Relaxed structures: Y2ScN3

Films of Y2ScN3 with (11-20) faces were cut to different thicknesses. Each has the bulk's composition, and bare surfaces. Indices refer to the conventional cell of the ordered crystal (P-3m1). On the cubic axes of the simpler crystal in which Sc and Y aren't told apart, (11-20) is of the type {110}. The in-plane lattice was held at the bulk's, and all atoms relaxed.

The (11-20) surface of Y2ScN3 (P-3m1), 5.0 Å film, relaxed in HSE06:
18
Lattice="8.234 0 0 0 5.8252 0 0 0 16.3472" pbc="T T F"
Y 5.509 1.111 6.521
Y 2.725 4.714 6.521
N 1.133 1.166 6.633
N 4.117 2.913 6.562
N 7.101 4.659 6.633
Sc 0 2.913 6.736
Sc 0 0 8.174
N 4.117 0 8.174
Y 2.671 1.878 8.174
N 6.815 1.885 8.174
N 1.419 3.94 8.174
Y 5.563 3.948 8.174
Sc 0 2.913 9.611
N 1.133 1.166 9.714
N 7.101 4.659 9.714
Y 5.509 1.111 9.827
N 4.117 2.913 9.785
Y 2.725 4.714 9.827

The (11-20) surface of Y2ScN3 (P-3m1), 5.0 Å film, relaxed in PBEsol:
18
Lattice="8.1902 0 0 0 5.7971 0 0 0 16.3472" pbc="T T F"
Y 5.504 1.042 6.523
Y 2.686 4.756 6.523
N 1.148 1.123 6.642
N 4.095 2.899 6.571
N 7.042 4.674 6.642
Sc 0 2.899 6.735
Sc 0 0 8.174
N 4.095 0 8.174
Y 2.684 1.9 8.174
N 6.807 1.879 8.174
N 1.383 3.918 8.174
Y 5.506 3.897 8.174
Sc 0 2.899 9.612
N 1.148 1.123 9.706
N 7.042 4.674 9.706
Y 5.504 1.042 9.824
N 4.095 2.899 9.776
Y 2.686 4.756 9.824

The (11-20) surface of Y2ScN3 (P-3m1), 5.0 Å film, relaxed in r2SCAN:
18
Lattice="8.2567 0 0 0 5.8404 0 0 0 16.3472" pbc="T T F"
Y 5.534 1.096 6.511
Y 2.722 4.744 6.511
N 1.142 1.157 6.633
N 4.128 2.92 6.562
N 7.114 4.684 6.633
Sc 0 2.92 6.734
Sc 0 0 8.174
N 4.128 0 8.174
Y 2.69 1.891 8.174
N 6.845 1.891 8.174
N 1.412 3.949 8.174
Y 5.567 3.95 8.174
Sc 0 2.92 9.613
N 1.142 1.157 9.714
N 7.114 4.684 9.714
Y 5.534 1.096 9.836
N 4.128 2.92 9.785
Y 2.722 4.744 9.836

The (11-20) surface of Y2ScN3 (P-3m1), 6.7 Å film, relaxed in HSE06:
24
Lattice="8.234 0 0 0 5.8252 0 0 0 18.0208" pbc="T T F"
Y 5.519 1.039 6.5
Y 2.715 4.786 6.5
N 4.117 2.913 6.625
N 1.193 1.098 6.685
N 7.041 4.727 6.685
Sc 0 2.913 6.828
Sc 0 0 7.937
N 4.117 0 7.881
N 6.859 1.889 8.031
N 1.375 3.936 8.031
Y 2.701 1.914 8.071
Y 5.533 3.911 8.071
Y 5.533 0.998 9.95
Y 2.701 4.827 9.95
N 1.375 1.023 9.99
N 6.859 4.802 9.99
Sc 0 2.913 10.084
N 4.117 2.913 10.14
Sc 0 0 11.193
N 7.041 1.815 11.336
N 1.193 4.01 11.336
N 4.117 0 11.396
Y 2.715 1.873 11.521
Y 5.519 3.952 11.521

The (11-20) surface of Y2ScN3 (P-3m1), 6.7 Å film, relaxed in PBEsol:
24
Lattice="8.1902 0 0 0 5.7971 0 0 0 18.0208" pbc="T T F"
Y 5.501 1.025 6.508
Y 2.689 4.772 6.508
N 4.095 2.899 6.637
N 1.187 1.085 6.705
N 7.004 4.712 6.705
Sc 0 2.899 6.823
N 4.095 0 7.896
Sc 0 0 7.978
N 6.829 1.885 8.046
N 1.361 3.912 8.046
Y 2.691 1.909 8.087
Y 5.499 3.889 8.087
Y 5.499 0.99 9.934
Y 2.691 4.807 9.934
N 1.361 1.014 9.975
Sc 0 2.899 10.043
N 6.829 4.783 9.975
N 4.095 2.899 10.125
Sc 0 0 11.198
N 7.004 1.814 11.315
N 1.187 3.984 11.315
N 4.095 0 11.384
Y 2.689 1.874 11.513
Y 5.501 3.924 11.513

The (11-20) surface of Y2ScN3 (P-3m1), 6.7 Å film, relaxed in r2SCAN:
24
Lattice="8.2567 0 0 0 5.8404 0 0 0 18.0208" pbc="T T F"
Y 5.54 1.036 6.49
Y 2.716 4.804 6.49
N 4.128 2.92 6.62
N 1.199 1.094 6.684
N 7.058 4.747 6.684
Sc 0 2.92 6.819
Sc 0 0 7.943
N 4.128 0 7.885
N 6.882 1.896 8.031
N 1.374 3.945 8.031
Y 2.711 1.922 8.071
Y 5.546 3.919 8.071
Y 5.546 0.998 9.95
Y 2.711 4.842 9.95
N 1.374 1.024 9.99
N 6.882 4.816 9.99
Sc 0 2.92 10.077
N 4.128 2.92 10.136
Sc 0 0 11.202
N 7.058 1.826 11.336
N 1.199 4.014 11.336
N 4.128 0 11.401
Y 2.716 1.884 11.531
Y 5.54 3.956 11.531

The (11-20) surface of Y2ScN3 (P-3m1), 8.4 Å film, relaxed in HSE06:
30
Lattice="8.234 0 0 0 5.8252 0 0 0 19.6945" pbc="T T F"
Y 5.545 1.056 6.5
N 4.117 2.913 6.549
Y 2.689 4.769 6.5
N 1.143 1.124 6.669
N 7.091 4.701 6.669
Sc 0 2.913 6.802
N 4.117 0 7.926
Sc 0 0 8.08
Y 2.709 1.912 8.089
N 6.882 1.913 8.145
N 1.352 3.912 8.145
Y 5.525 3.913 8.089
N 1.299 0.991 9.847
Y 5.565 0.989 9.847
Sc 0 2.913 9.847
N 4.117 2.913 9.847
Y 2.669 4.836 9.847
N 6.935 4.834 9.847
N 6.882 1.913 11.549
N 1.352 3.912 11.549
Sc 0 0 11.614
Y 2.709 1.912 11.606
Y 5.525 3.913 11.606
N 4.117 0 11.768
Sc 0 2.913 12.893
N 1.143 1.124 13.026
N 7.091 4.701 13.026
N 4.117 2.913 13.145
Y 5.545 1.056 13.195
Y 2.689 4.769 13.195

The (11-20) surface of Y2ScN3 (P-3m1), 8.4 Å film, relaxed in PBEsol:
30
Lattice="8.1902 0 0 0 5.7971 0 0 0 19.6945" pbc="T T F"
Y 5.53 1.04 6.511
Y 2.66 4.758 6.511
N 4.095 2.899 6.569
N 1.136 1.109 6.686
N 7.054 4.689 6.686
Sc 0 2.899 6.811
N 4.095 0 7.942
Sc 0 0 8.115
Y 2.698 1.905 8.103
Y 5.492 3.892 8.103
N 6.852 1.906 8.158
N 1.338 3.891 8.158
N 1.29 0.98 9.847
Y 5.528 0.98 9.847
Sc 0 2.899 9.847
N 4.095 2.899 9.847
Y 2.662 4.818 9.847
N 6.9 4.817 9.847
N 6.852 1.906 11.536
N 1.338 3.891 11.536
Sc 0 0 11.579
Y 2.698 1.905 11.591
Y 5.492 3.892 11.591
N 4.095 0 11.752
Sc 0 2.899 12.884
N 1.136 1.109 13.008
N 7.054 4.689 13.008
N 4.095 2.899 13.125
Y 5.53 1.04 13.183
Y 2.66 4.758 13.183

The (11-20) surface of Y2ScN3 (P-3m1), 8.4 Å film, relaxed in r2SCAN:
30
Lattice="8.2567 0 0 0 5.8404 0 0 0 19.6945" pbc="T T F"
Y 5.569 1.051 6.486
N 4.128 2.92 6.543
Y 2.688 4.79 6.486
N 1.149 1.118 6.664
N 7.108 4.722 6.664
Sc 0 2.92 6.795
N 4.128 0 7.927
Sc 0 0 8.084
Y 2.72 1.919 8.085
N 6.906 1.919 8.142
N 1.351 3.922 8.142
Y 5.537 3.921 8.085
N 1.302 0.993 9.847
Y 5.579 0.988 9.847
Sc 0 2.92 9.847
N 4.128 2.92 9.847
N 6.955 4.848 9.847
Y 2.678 4.852 9.847
Sc 0 0 11.611
Y 2.72 1.919 11.61
N 6.906 1.919 11.552
N 1.351 3.922 11.552
Y 5.537 3.921 11.61
N 4.128 0 11.767
Sc 0 2.92 12.9
N 1.149 1.118 13.03
N 7.108 4.722 13.03
Y 5.569 1.051 13.208
N 4.128 2.92 13.152
Y 2.688 4.79 13.208

The (11-20) surface of Y2ScN3 (P-3m1), 10.0 Å film, relaxed in HSE06:
36
Lattice="8.234 0 0 0 5.8252 0 0 0 21.3681" pbc="T T F"
Y 5.548 1.022 6.48
Y 2.685 4.804 6.48
N 4.117 2.913 6.561
N 1.175 1.097 6.683
N 7.059 4.728 6.683
Sc 0 2.913 6.819
N 4.117 0 7.885
Sc 0 0 8.017
Y 2.717 1.929 8.049
Y 5.517 3.896 8.049
N 6.86 1.894 8.054
N 1.374 3.931 8.054
N 1.281 0.983 9.944
Y 5.539 0.987 9.863
N 4.117 2.913 9.933
Y 2.695 4.838 9.863
N 6.953 4.842 9.944
Sc 0 2.913 10.016
Sc 0 0 11.352
N 4.117 0 11.435
N 6.953 1.93 11.424
N 1.281 3.896 11.424
Y 2.695 1.925 11.505
Y 5.539 3.9 11.505
N 1.374 1.018 13.314
Y 5.517 0.983 13.319
Y 2.717 4.842 13.319
N 6.86 4.807 13.314
Sc 0 2.913 13.351
N 4.117 2.913 13.483
Sc 0 0 14.549
N 7.059 1.816 14.685
N 1.175 4.01 14.685
N 4.117 0 14.807
Y 2.685 1.891 14.888
Y 5.548 3.934 14.888

The (11-20) surface of Y2ScN3 (P-3m1), 10.0 Å film, relaxed in PBEsol:
36
Lattice="8.1902 0 0 0 5.7971 0 0 0 21.3681" pbc="T T F"
Y 5.529 1.011 6.5
Y 2.662 4.786 6.5
N 4.095 2.899 6.588
N 1.166 1.086 6.709
N 7.024 4.712 6.709
Sc 0 2.899 6.826
N 4.095 0 7.909
Sc 0 0 8.062
Y 2.704 1.92 8.076
N 6.832 1.889 8.078
N 1.358 3.908 8.078
Y 5.486 3.877 8.076
N 1.273 0.977 9.944
Y 5.51 0.979 9.864
N 4.095 2.899 9.932
Y 2.68 4.818 9.864
N 6.918 4.82 9.944
Sc 0 2.899 10
Sc 0 0 11.368
N 4.095 0 11.436
N 6.918 1.922 11.425
N 1.273 3.876 11.425
Y 2.68 1.919 11.504
Y 5.51 3.878 11.504
N 1.358 1.01 13.29
Y 5.486 0.978 13.292
Sc 0 2.899 13.307
Y 2.704 4.819 13.292
N 6.832 4.787 13.29
N 4.095 2.899 13.459
Sc 0 0 14.542
N 7.024 1.813 14.66
N 1.166 3.984 14.66
N 4.095 0 14.78
Y 2.662 1.888 14.868
Y 5.529 3.909 14.868

The (11-20) surface of Y2ScN3 (P-3m1), 10.0 Å film, relaxed in r2SCAN:
36
Lattice="8.2567 0 0 0 5.8404 0 0 0 21.3681" pbc="T T F"
Y 5.569 1.019 6.465
Y 2.687 4.821 6.465
N 4.128 2.92 6.553
N 1.18 1.093 6.677
N 7.077 4.747 6.677
Sc 0 2.92 6.807
N 4.128 0 7.883
Sc 0 0 8.017
Y 2.726 1.936 8.044
N 6.884 1.9 8.049
N 1.373 3.94 8.049
Y 5.531 3.905 8.044
N 1.284 0.985 9.942
Y 5.555 0.988 9.859
N 4.128 2.92 9.928
Y 2.702 4.852 9.859
N 6.973 4.855 9.942
Sc 0 2.92 10.013
Sc 0 0 11.355
N 4.128 0 11.44
N 6.973 1.935 11.426
N 1.284 3.905 11.426
Y 2.702 1.932 11.509
Y 5.555 3.908 11.509
N 1.373 1.02 13.319
Y 5.531 0.984 13.324
N 6.884 4.82 13.319
Y 2.726 4.856 13.324
Sc 0 2.92 13.351
N 4.128 2.92 13.485
Sc 0 0 14.561
N 7.077 1.827 14.691
N 1.18 4.014 14.691
N 4.128 0 14.816
Y 2.687 1.901 14.903
Y 5.569 3.939 14.903
